Relaxed structures: AuCu4In

In AuCu4In, every In atom was replaced by Pd, Ag or Sb. Each began in the structure of AuCu4In, and the atoms and the lattice relaxed within its symmetry.

AuCu4In (F-43m), relaxed in LDA (Quantum ESPRESSO):
{"group": "F-43m", "cell": {"a": 6.828}, "sites": [["Au", "4a", 0, 0, 0], ["Cu", "16e", 0.1251, 0.1251, 0.6251], ["In", "4c", 0.25, 0.25, 0.25]]}

AuCu4In (F-43m), relaxed in r2SCAN+SOC (our DFT code):
{"group": "F-43m", "cell": {"a": 6.95}, "sites": [["Au", "4a", 0, 0, 0], ["Cu", "16e", 0.1251, 0.1251, 0.6251], ["In", "4c", 0.25, 0.25, 0.25]]}

AuCu4In (F-43m), relaxed in TM (VASP):
{"group": "F-43m", "cell": {"a": 6.901}, "sites": [["Au", "4a", 0, 0, 0], ["Cu", "16e", 0.125, 0.125, 0.625], ["In", "4c", 0.25, 0.25, 0.25]]}

AuCu4In (F-43m), relaxed in HSEsol (our DFT code):
{"group": "F-43m", "cell": {"a": 6.933}, "sites": [["Au", "4a", 0, 0, 0], ["Cu", "16e", 0.125, 0.125, 0.625], ["In", "4c", 0.25, 0.25, 0.25]]}

AuCu4In (F-43m), relaxed in HSE06 (our DFT code):
{"group": "F-43m", "cell": {"a": 7.031}, "sites": [["Au", "4a", 0, 0, 0], ["Cu", "16e", 0.125, 0.125, 0.625], ["In", "4c", 0.25, 0.25, 0.25]]}

AuCu4Pd (F-43m), relaxed in PBEsol (our DFT code):
{"group": "F-43m", "cell": {"a": 6.748}, "sites": [["Au", "4a", 0, 0, 0], ["Cu", "16e", 0.1249, 0.1249, 0.6249], ["Pd", "4c", 0.25, 0.25, 0.25]]}

AuCu4Pd (F-43m), relaxed in LDA (Quantum ESPRESSO):
{"group": "F-43m", "cell": {"a": 6.667}, "sites": [["Au", "4a", 0, 0, 0], ["Cu", "16e", 0.1249, 0.1249, 0.6249], ["Pd", "4c", 0.25, 0.25, 0.25]]}

AuCu4Pd (F-43m), relaxed in r2SCAN+SOC (our DFT code):
{"group": "F-43m", "cell": {"a": 6.783}, "sites": [["Au", "4a", 0, 0, 0], ["Cu", "16e", 0.1249, 0.1249, 0.6249], ["Pd", "4c", 0.25, 0.25, 0.25]]}

AuCu4Pd (F-43m), relaxed in TM (VASP):
{"group": "F-43m", "cell": {"a": 6.752}, "sites": [["Au", "4a", 0, 0, 0], ["Cu", "16e", 0.1249, 0.1249, 0.6249], ["Pd", "4c", 0.25, 0.25, 0.25]]}

AuCu4Pd (F-43m), relaxed in HSE06 (our DFT code):
{"group": "F-43m", "cell": {"a": 6.851}, "sites": [["Au", "4a", 0, 0, 0], ["Cu", "16e", 0.1249, 0.1249, 0.6249], ["Pd", "4c", 0.25, 0.25, 0.25]]}

AuCu4Ag (F-43m), relaxed in PBEsol (our DFT code):
{"group": "F-43m", "cell": {"a": 6.821}, "sites": [["Ag", "4c", 0.25, 0.25, 0.25], ["Au", "4a", 0, 0, 0], ["Cu", "16e", 0.125, 0.125, 0.625]]}

AuCu4Ag (F-43m), relaxed in LDA (Quantum ESPRESSO):
{"group": "F-43m", "cell": {"a": 6.733}, "sites": [["Ag", "4c", 0.25, 0.25, 0.25], ["Au", "4a", 0, 0, 0], ["Cu", "16e", 0.125, 0.125, 0.625]]}

AuCu4Ag (F-43m), relaxed in r2SCAN+SOC (our DFT code):
{"group": "F-43m", "cell": {"a": 6.861}, "sites": [["Ag", "4c", 0.25, 0.25, 0.25], ["Au", "4a", 0, 0, 0], ["Cu", "16e", 0.125, 0.125, 0.625]]}

AuCu4Ag (F-43m), relaxed in TM (VASP):
{"group": "F-43m", "cell": {"a": 6.814}, "sites": [["Ag", "4c", 0.25, 0.25, 0.25], ["Au", "4a", 0, 0, 0], ["Cu", "16e", 0.125, 0.125, 0.625]]}

AuCu4Ag (F-43m), relaxed in HSE06 (our DFT code):
{"group": "F-43m", "cell": {"a": 6.942}, "sites": [["Ag", "4c", 0.25, 0.25, 0.25], ["Au", "4a", 0, 0, 0], ["Cu", "16e", 0.125, 0.125, 0.625]]}

AuCu4Sb (F-43m), relaxed in PBEsol (our DFT code):
{"group": "F-43m", "cell": {"a": 6.972}, "sites": [["Au", "4a", 0, 0, 0], ["Cu", "16e", 0.1253, 0.1253, 0.6253], ["Sb", "4c", 0.25, 0.25, 0.25]]}

AuCu4Sb (F-43m), relaxed in LDA (Quantum ESPRESSO):
{"group": "F-43m", "cell": {"a": 6.889}, "sites": [["Au", "4a", 0, 0, 0], ["Cu", "16e", 0.1254, 0.1254, 0.6254], ["Sb", "4c", 0.25, 0.25, 0.25]]}

AuCu4Sb (F-43m), relaxed in r2SCAN+SOC (our DFT code):
{"group": "F-43m", "cell": {"a": 7.007}, "sites": [["Au", "4a", 0, 0, 0], ["Cu", "16e", 0.1254, 0.1254, 0.6254], ["Sb", "4c", 0.25, 0.25, 0.25]]}

AuCu4Sb (F-43m), relaxed in TM (VASP):
{"group": "F-43m", "cell": {"a": 6.94}, "sites": [["Au", "4a", 0, 0, 0], ["Cu", "16e", 0.1251, 0.1251, 0.6251], ["Sb", "4c", 0.25, 0.25, 0.25]]}

AuCu4Sb (F-43m), relaxed in HSEsol (our DFT code):
{"group": "F-43m", "cell": {"a": 6.977}, "sites": [["Au", "4a", 0, 0, 0], ["Cu", "16e", 0.1254, 0.1254, 0.6254], ["Sb", "4c", 0.25, 0.25, 0.25]]}

AuCu4Sb (F-43m), relaxed in HSE06 (our DFT code):
{"group": "F-43m", "cell": {"a": 7.071}, "sites": [["Au", "4a", 0, 0, 0], ["Cu", "16e", 0.1254, 0.1254, 0.6254], ["Sb", "4c", 0.25, 0.25, 0.25]]}

AuCu4Ag (F-43m), held on the lattice of AuCu4In, relaxed in r2SCAN (our DFT code):
{"group": "F-43m", "cell": {"a": 6.957}, "sites": [["Ag", "4c", 0.25, 0.25, 0.25], ["Au", "4a", 0, 0, 0], ["Cu", "16e", 0.125, 0.125, 0.625]]}

AuCu4Ag (F-43m), held on the lattice of AuCu4In, relaxed in PBEsol (our DFT code):
{"group": "F-43m", "cell": {"a": 6.92}, "sites": [["Ag", "4c", 0.25, 0.25, 0.25], ["Au", "4a", 0, 0, 0], ["Cu", "16e", 0.125, 0.125, 0.625]]}

AuCu4Ag (F-43m), held on the lattice of AuCu4In, relaxed in LDA (Quantum ESPRESSO):
{"group": "F-43m", "cell": {"a": 6.828}, "sites": [["Ag", "4c", 0.25, 0.25, 0.25], ["Au", "4a", 0, 0, 0], ["Cu", "16e", 0.125, 0.125, 0.625]]}

AuCu4Ag (F-43m), held on the lattice of AuCu4In, relaxed in r2SCAN+SOC (our DFT code):
{"group": "F-43m", "cell": {"a": 6.95}, "sites": [["Ag", "4c", 0.25, 0.25, 0.25], ["Au", "4a", 0, 0, 0], ["Cu", "16e", 0.125, 0.125, 0.625]]}

AuCu4Ag (F-43m), held on the lattice of AuCu4In, relaxed in TM (VASP):
{"group": "F-43m", "cell": {"a": 6.902}, "sites": [["Ag", "4c", 0.25, 0.25, 0.25], ["Au", "4a", 0, 0, 0], ["Cu", "16e", 0.125, 0.125, 0.625]]}

AuCu4Ag (F-43m), held on the lattice of AuCu4In, relaxed in HSE06 (our DFT code):
{"group": "F-43m", "cell": {"a": 7.031}, "sites": [["Ag", "4c", 0.25, 0.25, 0.25], ["Au", "4a", 0, 0, 0], ["Cu", "16e", 0.125, 0.125, 0.625]]}
